Relaxed structures: MgSeO4

In MgSeO4, every Mg atom was replaced by Ca or Cd. Each began in the structure of MgSeO4, and the atoms and the lattice relaxed within its symmetry.

MgSeO4 (Pmn21), relaxed in r2SCAN:
{"group": "Pmn2_1", "cell": {"a": 5.985, "b": 4.923, "c": 4.786}, "sites": [["Mg", "2a", 0, 0.9404, 0.0006], ["O", "2a", 0, 0.3111, 0.2326], ["O", "2a", 0, 0.6549, 0.6794], ["O", "4b", 0.2131, 0.1723, 0.7095], ["Se", "2a", 0, 0.344, 0.5708]]}

MgSeO4 (Pmn21), relaxed in PBEsol:
{"group": "Pmn2_1", "cell": {"a": 6.007, "b": 4.93, "c": 4.798}, "sites": [["Mg", "2a", 0, 0.9392, 0.0014], ["O", "2a", 0, 0.3111, 0.231], ["O", "2a", 0, 0.6568, 0.6769], ["O", "4b", 0.2132, 0.1708, 0.7113], ["Se", "2a", 0, 0.3435, 0.5706]]}

CaSeO4 (Pmn21), relaxed in PBEsol (doubtful: two programs disagree under PBEsol):
{"group": "Pmn2_1", "cell": {"a": 6.852, "b": 5.023, "c": 4.984}, "sites": [["Ca", "2a", 0, 0.8982, 0.0339], ["O", "2a", 0, 0.3151, 0.2407], ["O", "2a", 0, 0.6617, 0.6442], ["O", "4b", 0.1897, 0.1864, 0.7067], ["Se", "2a", 0, 0.3438, 0.5702]]}

CdSeO4 (Pmn21), relaxed in r2SCAN:
{"group": "Pmn2_1", "cell": {"a": 6.6, "b": 4.949, "c": 4.97}, "sites": [["Cd", "2a", 0, 0.8977, 0.0293], ["O", "2a", 0, 0.3103, 0.2414], ["O", "2a", 0, 0.669, 0.6394], ["O", "4b", 0.1958, 0.1917, 0.7116], ["Se", "2a", 0, 0.3469, 0.5691]]}

CdSeO4 (Pmn21), relaxed in PBEsol:
{"group": "Pmn2_1", "cell": {"a": 6.551, "b": 4.966, "c": 4.989}, "sites": [["Cd", "2a", 0, 0.9006, 0.0248], ["O", "2a", 0, 0.3091, 0.2408], ["O", "2a", 0, 0.6687, 0.6399], ["O", "4b", 0.1981, 0.189, 0.7139], ["Se", "2a", 0, 0.3458, 0.5691]]}

CdSeO4 (Pmn21), held on the lattice of MgSeO4, relaxed in r2SCAN:
{"group": "Pmn2_1", "cell": {"a": 5.985, "b": 4.923, "c": 4.786}, "sites": [["Cd", "2a", 0, 0.9402, 0.0233], ["O", "2a", 0, 0.3359, 0.2327], ["O", "2a", 0, 0.7112, 0.6333], ["O", "4b", 0.2096, 0.2326, 0.7229], ["Se", "2a", 0, 0.3889, 0.5671]]}

CdSeO4 (Pmn21), held on the lattice of MgSeO4, relaxed in PBEsol:
{"group": "Pmn2_1", "cell": {"a": 6.007, "b": 4.93, "c": 4.798}, "sites": [["Cd", "2a", 0, 0.9365, 0.0218], ["O", "2a", 0, 0.3333, 0.2306], ["O", "2a", 0, 0.7101, 0.6322], ["O", "4b", 0.2104, 0.229, 0.7255], ["Se", "2a", 0, 0.3856, 0.5668]]}
